Relaxed structures: LaCrO3

In LaCrO3, one Cr atom in 8 was replaced by Ti or Ga. All runs used one cell of 40 atoms, in which the atoms and the lattice relaxed.

Ti substituting for Cr in LaCrO3 (R-3c), 1 in 8, spin-polarized, relaxed in PBEsol (VASP):
{"group": "R-3", "cell": {"a": 10.991, "c": 13.137}, "sites": [["Cr", "3b", 0, 0, 0.5], ["Cr", "9d", 0, 0.5, 0.5], ["Cr", "9e", 0, 0.5, 0], ["La", "6c", 0, 0, 0.2497], ["La", "18f", 0.0047, 0.5026, 0.2503], ["O", "18f", 0.0032, 0.2207, 0.2467], ["O", "18f", 0.0038, 0.2827, 0.7461], ["O", "18f", 0.0505, 0.1673, 0.9163], ["O", "18f", 0.058, 0.8912, 0.4172], ["Ti", "3a", 0, 0, 0]]}

Ga substituting for Cr in LaCrO3 (R-3c), 1 in 8, spin-polarized, relaxed in PBEsol (VASP):
{"group": "R-3", "cell": {"a": 10.971, "c": 13.144}, "sites": [["Cr", "3a", 0, 0, 0], ["Cr", "9d", 0, 0.5, 0.5], ["Cr", "9e", 0, 0.5, 0], ["Ga", "3b", 0, 0, 0.5], ["La", "6c", 0, 0, 0.2514], ["La", "18f", 0.0037, 0.5025, 0.7505], ["O", "18f", 0.0025, 0.2216, 0.7474], ["O", "18f", 0.0037, 0.2812, 0.2463], ["O", "18f", 0.0477, 0.1661, 0.4158], ["O", "18f", 0.0583, 0.8912, 0.9171]]}
